Relaxed structures: Ca3CdO4

In Ca3CdO4, every O atom was replaced by S or Se. Each began in the structure of Ca3CdO4, and the atoms and the lattice relaxed within its symmetry.

Ca3CdO4 (Pmmm), relaxed in HSE06 (VASP):
{"group": "Pmmm", "cell": {"a": 3.391, "b": 4.787, "c": 6.739}, "sites": [["Ca", "1a", 0, 0, 0], ["Ca", "2t", 0.5, 0.5, 0.2534], ["Cd", "1c", 0, 0, 0.5], ["O", "1e", 0, 0.5, 0], ["O", "1g", 0, 0.5, 0.5], ["O", "2s", 0.5, 0, 0.2489]]}

Ca3CdS4 (Pmmm), relaxed in PBEsol (GPAW):
{"group": "Pmmm", "cell": {"a": 3.958, "b": 5.603, "c": 7.856}, "sites": [["Ca", "1a", 0, 0, 0], ["Ca", "2t", 0.5, 0.5, 0.254], ["Cd", "1c", 0, 0, 0.5], ["S", "1e", 0, 0.5, 0], ["S", "1g", 0, 0.5, 0.5], ["S", "2s", 0.5, 0, 0.2589]]}

Ca3CdS4 (Pmmm), relaxed in r2SCAN (VASP):
{"group": "Pmmm", "cell": {"a": 3.999, "b": 5.664, "c": 7.952}, "sites": [["Ca", "1a", 0, 0, 0], ["Ca", "2t", 0.5, 0.5, 0.2539], ["Cd", "1c", 0, 0, 0.5], ["S", "1e", 0, 0.5, 0], ["S", "1g", 0, 0.5, 0.5], ["S", "2s", 0.5, 0, 0.258]]}
